Crystal record: MgLa2Zn (Fm-3m)

The starting structure is a calculated one from the Alexandria database (agm002696967).

How was it computed?
Our DFT code relaxed the cell in PBEsol, with our DFT code's soft PAW datasets, plane waves to 420 eV, Gaussian smearing of 0.1 eV. A copy was also relaxed with the hybrid HSE06 (our DFT code).

Computing times, on virtual CPUs of a shared AMD EPYC server
Method | k-points | One run
PBEsol (our DFT code) | 8×8×8 | 11 s on 1 CPU
r2SCAN (our DFT code) | 8×8×8 | 16 s on 1 CPU
MS0 (VASP) | 8×8×8 | not given
HISS (our DFT code) | 7×7×7 | 22 s on 4 CPUs
HSE06 (our DFT code) | 7×7×7 | 21 s on 4 CPUs
One run is the wall time to compute the 4-atom cell from scratch, at fixed geometry with those k-points, plus any analysis of its bands, orbitals and charges, which differs between methods.

The plasma energy is the unscreened one, from the bands' slopes on the Fermi surface, which was sampled on a fine grid of its own, and not on the k-mesh. It is not the plasmon's energy, which is shifted by transitions between bands. Among metals that have been measured, Drude fits to optical data mostly come within 10% of such values for simple and noble metals. They are up to about 40% lower for transition metals and their compounds, and lower still for strongly correlated ones. The resistivity is only the part that phonons cause in a perfect, ordered crystal, by the Boltzmann equation with harmonic phonons and no thermal expansion. ABINIT's is scaled to our DFT code's PBEsol plasma energy. In tests, half of 74 compounds measured 1.1 to 2 times r2SCAN's value, or 1.2 to 2.1 times PBEsol's, in part from their defects. A quarter measured more, carbides often several times as much, and a few about a third less than was computed. With a mean free path under about 3 nm a real metal's resistivity begins to saturate. That is left out, and may be why PBEsol puts titanium's and vanadium's about 25% high. HSE06 tends to make a metal's bands too wide and its moments too large, so a GGA is often nearer to measurement.

Where are the atoms?
The crystal is cubic (Fm-3m). Its primitive cell in fractional coordinates:
a, b, c = 5.361, 5.361, 5.361 Å; α, β, γ = 60°, 60°, 60°
Mg 0 0 0
Zn 0.5 0.5 0.5
La 0.25 0.25 0.25
La 0.75 0.75 0.75

What is known of its stability?
At 0 K, PBEsol finds no imaginary vibration in a supercell of 32 atoms.

What does the calculation predict?
Property | Method and value
Formation energy (eV/atom) | PBEsol gives −0.148, HSE06 gives −0.227
Volume per atom (Å³) | PBEsol gives 27.23, HSE06 gives 29.01
Resistivity from phonons at 300 K (mean over directions), in μΩ cm | PBEsol gives 54.4
Drude plasma energy (mean over directions), in eV | PBEsol gives 3.87

It has no band gap in PBEsol, and the states at the Fermi level are mainly La d. It has none in HISS or HSE06 either.